Relaxed structures: SbGaSeTe2

In SbGaSeTe2, every Ga atom was replaced by Sc or In. Each began in the structure of SbGaSeTe2, and the atoms and the lattice relaxed within its symmetry.

SbGaSeTe2 (R3m), unstable to distortion according to a learned potential, relaxed in rev-vdW-DF2 (VASP):
{"group": "R3m", "cell": {"a": 4.089, "c": 29.118}, "sites": [["Ga", "3a", 0, 0, 0.8957], ["Sb", "3a", 0, 0, 0.1088], ["Se", "3a", 0, 0, 0.5052], ["Te", "3a", 0, 0, 0.2772], ["Te", "3a", 0, 0, 0.7132]]}

SbScSeTe2 (R3m), relaxed in r2SCAN+D3(BJ) (VASP):
{"group": "R3m", "cell": {"a": 4.092, "c": 29.743}, "sites": [["Sb", "3a", 0, 0, 0.1054], ["Sc", "3a", 0, 0, 0.8926], ["Se", "3a", 0, 0, 0.5076], ["Te", "3a", 0, 0, 0.2805], ["Te", "3a", 0, 0, 0.7138]]}

SbScSeTe2 (R3m), held on the lattice of SbGaSeTe2, relaxed in r2SCAN+D3(BJ) (VASP):
{"group": "R3m", "cell": {"a": 4.057, "c": 29.577}, "sites": [["Sb", "3a", 0, 0, 0.1049], ["Sc", "3a", 0, 0, 0.8929], ["Se", "3a", 0, 0, 0.5078], ["Te", "3a", 0, 0, 0.2816], ["Te", "3a", 0, 0, 0.7127]]}

SbScSeTe2 (R3m), held on the lattice of SbGaSeTe2, relaxed in rev-vdW-DF2 (VASP):
{"group": "R3m", "cell": {"a": 4.089, "c": 29.134}, "sites": [["Sb", "3a", 0, 0, 0.1041], ["Sc", "3a", 0, 0, 0.8934], ["Se", "3a", 0, 0, 0.5088], ["Te", "3a", 0, 0, 0.2832], ["Te", "3a", 0, 0, 0.7105]]}
